TaTi3Te8 (P-3m1)

This crystal was built from TaTi3Se8 (P-3m1; itself made from TiSe2 by substitution) by replacing Se by Te.

GPAW relaxed the cell in PBE+D3(BJ), with GPAW's PBE PAW data sets, plane waves to 550 eV, Gaussian smearing of 0.1 eV, D3(BJ) dispersion. That geometry also served for r2SCAN+rVV10 (VASP).

Computing times, on virtual CPUs of a shared server
Method | k-points | One run
PBE+D3(BJ) (GPAW) | 10×10×1 | 2.4 min on 4 CPUs
r2SCAN+rVV10 (VASP) | 10×10×1 | not given
One run is the wall time to compute the 12-atom cell from scratch, at fixed geometry with those k-points, plus any analysis of its bands, orbitals and charges, which differs between methods.

The density of states is a broadened average over interpolated bands, and can be 20% or more from the value at the Fermi level itself.

The crystal is trigonal (P-3m1). Its primitive cell in fractional coordinates:
a, b, c = 3.677, 3.677, 25.623 Å; α, β, γ = 90°, 90°, 120°
Ti 0 0 0.2518
Ti 0 0 0.5
Ti 0 0 0.7482
Te 0.6667 0.3333 0.0707
Te 0.3333 0.6667 0.1842
Te 0.6667 0.3333 0.3196
Te 0.3333 0.6667 0.4323
Te 0.6667 0.3333 0.5677
Te 0.3333 0.6667 0.6804
Te 0.6667 0.3333 0.8158
Te 0.3333 0.6667 0.9293
Ta 0 0 0

Property | Method and value
Formation energy (eV/atom) | PBE+D3(BJ) gives −0.609
Volume per atom (Å³) | PBE+D3(BJ) gives 25.01
Density of states within 0.4 eV of E_F (states/eV per atom) | PBE+D3(BJ) gives 0.53, r2SCAN+rVV10 gives 0.47

It has no band gap in PBE+D3(BJ), and the states at the Fermi level are mainly Ti d, Ta d and Te p.